Relaxed structures from a DFT study of interstitial O in AlF3 (R-3c)

They can include metastable forms and reference structures, such as a clean host or a free molecule. Learned potentials proposed many of the starting structures, and made any amorphous part.

A periodic cell (Al16F48O, charge -2), relaxed in DD-RSH-CAM:
65
Lattice="-4.884 -8.4593 0 -9.768 0 0 -4.884 -2.8198 -8.323" pbc="T T T"
Al -14.603 -11.264 -8.307
Al -17.045 -7.022 -8.285
Al -12.143 -7.002 -8.276
Al -14.592 -2.839 -8.251
F -12.064 -5.448 -7.518
F -9.588 -9.752 -7.379
F -14.317 -9.833 -7.278
F -13.526 -7.488 -7.252
F -8.635 -7.478 -7.258
F -6.905 -5.616 -7.341
F -8.611 -3.732 -7.347
F -11.083 -3.249 -7.308
F -15.967 -8 -7.249
F -13.481 -3.588 -7.163
F -6.205 -3.299 -7.245
F -11.068 -7.796 -7.11
Al -14.603 -8.447 -6.213
Al -9.693 -8.435 -6.173
Al -7.367 -4.31 -6.16
Al -11.928 -4.275 -6.061
F -11.102 -5.792 -5.519
F -8.26 -9.087 -5.379
F -10.8 -9.476 -5.214
F -15.643 -9.423 -5.161
F -13.231 -8.889 -5.185
F -14.888 -7.039 -5.175
O -8.36 -5.287 -5.25
F -13.284 -5.122 -5.183
F -5.884 -4.637 -5.166
F -7.573 -2.781 -5.201
F -10.536 -3.791 -5.054
F -12.57 -2.854 -5.067
F -9.742 -7.389 -4.815
Al -9.731 -5.563 -4.328
Al -14.613 -5.597 -4.157
Al -12.164 -1.43 -4.16
Al -7.28 -1.42 -4.161
F -7.098 -8.389 -3.221
F -11.89 -8.458 -3.114
F -13.519 -6.558 -3.117
F -11.091 -6.055 -3.1
F -6.155 -6.083 -3.062
F -4.541 -4.202 -3.079
F -6.209 -2.358 -3.093
F -8.642 -1.861 -3.106
F -3.788 -1.809 -3.087
F -9.497 -4.232 -3.049
F -11.111 -2.235 -2.985
F -8.653 -6.434 -2.905
Al -12.145 -7.013 -2.088
Al -7.293 -7.027 -2.07
Al -9.714 -2.848 -2.07
Al -4.835 -2.795 -2.059
F -5.928 -7.677 -1.113
F -8.339 -3.424 -1.121
F -8.366 -7.998 -1.032
F -13.244 -7.95 -1.035
F -10.796 -7.488 -1.035
F -12.448 -5.615 -1.01
F -10.807 -3.78 -1.017
F -5.879 -3.762 -1.009
F -3.467 -3.251 -1.027
F -5.141 -1.389 -1.042
F -7.384 -5.704 -0.857
F -9.863 -1.485 -0.938

A periodic cell (Al16F48O, charge +2, net moment 2 μB), relaxed in HSE06:
65
Lattice="-4.884 -8.4593 0 -9.768 0 0 -4.884 -2.8198 -8.323" pbc="T T T"
Al -14.684 -11.273 -8.314
Al -9.766 -11.202 -8.27
Al -12.231 -7.056 -8.293
F -11.171 -8.181 -7.406
F -14.245 -9.87 -7.292
F -9.217 -9.87 -7.293
F -16.077 -8.105 -7.324
F -13.635 -7.416 -7.292
F -8.755 -7.389 -7.265
F -11.785 -5.659 -7.268
F -6.9 -5.621 -7.316
F -13.638 -3.89 -7.322
F -8.751 -3.866 -7.298
F -11.193 -3.175 -7.263
F -6.286 -3.099 -7.18
Al -14.683 -8.465 -6.272
Al -9.766 -8.536 -6.316
Al -12.215 -4.216 -6.262
Al -7.349 -4.222 -6.293
F -10.818 -9.589 -5.291
F -10.394 -7.203 -5.316
F -8.445 -5.346 -5.269
F -15.694 -9.502 -5.221
F -13.269 -8.799 -5.213
F -8.4 -8.79 -5.161
F -15.058 -7.043 -5.233
F -13.233 -5.267 -5.234
F -12.619 -2.828 -5.203
F -10.774 -4.609 -5.147
F -6.007 -4.625 -5.137
F -7.783 -2.856 -5.136
Al -9.877 -5.916 -4.369
Al -17.094 -9.875 -4.195
Al -12.234 -9.793 -4.22
Al -14.604 -5.666 -4.202
F -11.792 -8.41 -3.177
F -13.586 -6.67 -3.156
F -8.747 -6.688 -3.21
F -11.091 -2.511 -3.169
F -6.908 -8.512 -3.084
F -6.285 -6.125 -3.137
F -11.091 -5.95 -3.095
F -8.473 -4.227 -3.136
O -7.211 -4.232 -3.123
F -4.579 -4.231 -3.129
F -6.284 -2.341 -3.13
F -8.747 -1.77 -3.053
F -3.82 -1.79 -3.109
Al -12.21 -7.044 -2.068
Al -4.835 -2.794 -2.061
Al -7.35 -7.126 -2.044
Al -9.876 -2.543 -1.895
F -13.284 -8.126 -1.102
F -12.62 -5.629 -1.062
F -7.781 -5.599 -1.132
F -10.773 -3.85 -1.115
F -6.002 -3.831 -1.119
F -8.385 -8.117 -1.049
F -10.811 -7.414 -1.04
F -5.935 -7.329 -0.971
F -3.463 -3.189 -1.028
F -8.443 -3.114 -0.996
F -5.291 -1.413 -1.034
F -10.393 -1.255 -0.949
Al -12.214 -4.243 -0.001

A periodic cell (Al16F48O, charge -1, atomic moments summing to 0.9 μB), relaxed in r2SCAN:
65
Lattice="-4.884 -8.4593 0 -9.768 0 0 -4.884 -2.8198 -8.323" pbc="T T T"
Al -9.796 -11.255 -8.321
Al -7.342 -7.013 -8.287
F -6.886 -5.558 -7.381
F -8.733 -3.826 -7.355
F -14.259 -9.835 -7.298
F -9.394 -9.833 -7.318
F -16.079 -8.089 -7.284
F -11.228 -8.098 -7.281
F -13.654 -7.378 -7.306
F -8.814 -7.391 -7.34
F -11.805 -5.619 -7.286
F -13.638 -3.852 -7.288
F -11.204 -3.148 -7.281
F -6.317 -3.14 -7.276
Al -14.661 -8.438 -6.24
Al -9.782 -8.424 -6.239
Al -12.22 -4.214 -6.232
Al -7.35 -4.244 -6.223
F -15.681 -9.501 -5.201
F -10.803 -9.503 -5.207
F -8.429 -8.961 -5.231
F -13.218 -8.799 -5.224
F -14.89 -7.054 -5.17
F -10.245 -7.068 -5.178
F -7.467 -6.81 -5.207
F -13.23 -5.269 -5.196
O -8.434 -5.128 -5.2
F -10.86 -4.552 -5.155
F -5.852 -4.534 -5.228
F -12.636 -2.824 -5.178
F -7.723 -2.741 -5.249
Al -12.222 -9.854 -4.172
Al -7.344 -9.853 -4.163
Al -9.746 -5.626 -4.182
Al -4.909 -5.611 -4.167
F -11.826 -8.445 -3.116
F -6.937 -8.448 -3.121
F -13.652 -6.65 -3.086
F -11.218 -5.975 -3.129
F -6.289 -5.933 -3.067
F -4.473 -4.195 -3.126
F -6.327 -2.453 -3.118
F -11.218 -2.439 -3.106
F -8.769 -1.739 -3.122
F -3.884 -1.732 -3.098
F -8.839 -6.687 -3.028
F -9.415 -4.22 -3.049
Al -12.22 -7.015 -2.082
Al -7.351 -7.017 -2.117
Al -9.787 -2.804 -2.072
Al -4.897 -2.801 -2.079
F -8.353 -8.084 -1.054
F -5.928 -7.39 -1.056
F -5.331 -1.386 -1.051
F -13.242 -8.088 -1.042
F -10.801 -7.381 -1.038
F -12.614 -5.613 -1.025
F -7.745 -5.616 -1.035
F -10.8 -3.862 -1.029
F -5.909 -3.865 -1.04
F -3.474 -3.152 -1.048
F -8.344 -3.126 -1.03
F -10.19 -1.386 -1.043
Al -9.774 -8.437 -0.008
Al -7.337 -4.21 -0.002
